Magnetic moments of LaFe9In2 (P4/mbm)

The starting structure is that of PrNi9In2 (P4/mbm), with Ni replaced by Fe, and Pr replaced by La.

Method
VASP relaxed the atoms and the lattice in PBE, with PBE PAW potentials (Fe_pv, In_d, La), a 520 eV cutoff, Gaussian smearing of 0.1 eV and 3×3×5 k-points along the computed cell's own vectors. The spins are collinear and spin–orbit coupling is left out, so no moment has an orbital part. An atom's moment is the part within a sphere round it, so the atoms' moments needn't add up to the cell's. In a test, such moments on V to Ni lay typically 0.2 to 0.4 μB from measured ordered moments.

Computing times, on virtual CPUs of a shared server
Method | k-points | Work | Runs | Total CPU time
PBE (VASP) | 3×3×5 | 1 cell of 24 atoms, relaxed | 2 | 2 h
A total includes any relaxation, mostly from another method's geometry, and further runs for band edges, spin states, other properties or references, whose cells and meshes can differ.

The PBE formation energy is against the pure elements, each relaxed by the same method, and has no fitted corrections. In a test on known compounds, such values lay typically 0.05 eV per atom from measured enthalpies, and over 0.18 in one case of ten.

Results
Property | Method and value
Net spin moment of the 24-atom cell | PBE gives 41.14 μB
Formation energy | PBE gives 0.049 eV/atom
Volume | PBE gives 15.15 Å³ per atom

In PBE the state given has parallel spins, and no gap or one of under 0.1 eV. Its spins started with sizes of 3 μB on Fe. The crystal was relaxed from a start with parallel spins. No other order was tried, so the true one is left open. The relaxation kept the symmetry of the atoms and their starting spins. Any distortions of under 0.02 Å were then averaged out.

As the formation energy is positive, the crystal is unstable against its elements in this method.

Structure
The crystal is tetragonal (P4/mbm). Its 24-atom cell in POSCAR format:
LaFe9In2
1.0
8.4754 0 0
0 8.4754 0
0 0 5.0619
Fe In La
18 4 2
Direct
0 0.5 0.5
0.5 0 0.5
0.5681 0.7146 0.5
0.4319 0.2854 0.5
0.9319 0.2146 0.5
0.0681 0.7854 0.5
0.7146 0.4319 0.5
0.2854 0.5681 0.5
0.2146 0.0681 0.5
0.7854 0.9319 0.5
0.3239 0.8239 0.7423
0.6761 0.1761 0.7423
0.1761 0.3239 0.7423
0.8239 0.6761 0.7423
0.6761 0.1761 0.2577
0.3239 0.8239 0.2577
0.8239 0.6761 0.2577
0.1761 0.3239 0.2577
0.1237 0.6237 0
0.8763 0.3763 0
0.3763 0.1237 0
0.6237 0.8763 0
0.5 0.5 0
0 0 0

Spin moments in μB, in the same order of atoms:
PBE: 2.06 2.06 2.52 2.52 2.52 2.52 2.52 2.52 2.52 2.52 2.33 2.33 2.33 2.33 2.33 2.33 2.33 2.33 −0.11 −0.11 −0.11 −0.11 −0.23 −0.23